Crystal record: EuSiAs (Pnma)

The starting structure is that of BaSi2 (Pnma), with Ba replaced by Eu, and the Si on one of its sites replaced by As.

VASP relaxed the atoms and the lattice in PBE+U, with PBE PAW potentials (Si, As, Eu), a 520 eV cutoff, Gaussian smearing of 0.1 eV, U = 6 eV on Eu f and 4×4×3 k-points along the computed cell's own vectors. The spins are collinear and spin–orbit coupling is left out, so no moment has an orbital part. An atom's moment is the part within a sphere round it, so the atoms' moments needn't add up to the cell's. In a test, a search of spin orders like the one below ended with antiparallel spins for three in four known antiferromagnets, and with parallel ones for seven in eight ferromagnets.

Computing times, on virtual CPUs of a shared server
Method | k-points | Work | Runs | Total CPU time
PBE+U (VASP) | 4×4×3 | 1 cell of 24 atoms, relaxed | 7 | 50 h
A total includes any relaxation, mostly from another method's geometry, and further runs for band edges, spin states, other properties or references, whose cells and meshes can differ.

The atoms moved far, or the cell changed much in shape, as it relaxed. So its bonds may not be those of the starting structure. The PBE+U formation energy is against the pure elements, each relaxed by the same method, and has no fitted corrections. In a test on known compounds, such values lay typically 0.05 eV per atom from measured enthalpies, and over 0.18 in one case of ten. It doesn't show whether the crystal is stable against other compounds.

The crystal is orthorhombic, Pnma (No. 62), with a = 8.063 Å, b = 7.510 Å, c = 10.510 Å. These and the sites are of the conventional cell, and the computed one has 24 atoms.

Element | Site | Position | Spin moment in PBE+U (μB)
Si | 4c | 0.1796, 1/4, 0.0296 | −0.02
Si | 4c | 0.0773, 3/4, 0.4066 | −0.01
As | 8d | 0.2075, 0.0170, 0.8678 | −0.04
Eu | 4c | 0.1716, 3/4, 0.1118 | 6.72
Eu | 4c | 0.0075, 1/4, 0.3001 | 6.72

Property | Method and value
Net spin moment of the 24-atom cell | PBE+U gives 56.00 μB
Formation energy | PBE+U gives −0.533 eV/atom
Volume | PBE+U gives 26.52 Å³ per atom

In PBE+U the state given has parallel spins, and no gap or one of under 0.1 eV. Its spins started with sizes of 7 μB on Eu. The crystal was first relaxed from a start with parallel spins, and two other patterns of signs were then tried at that geometry. The first state is the one given. The nearest other had antiparallel spins that don't cancel, with a net moment of 42.01 μB for this cell, and lay within 1 meV per atom of Eu of it, above or below. So small a difference leaves the true order open. The relaxation kept the symmetry of the atoms and their starting spins. Any distortions of under 0.02 Å were then averaged out.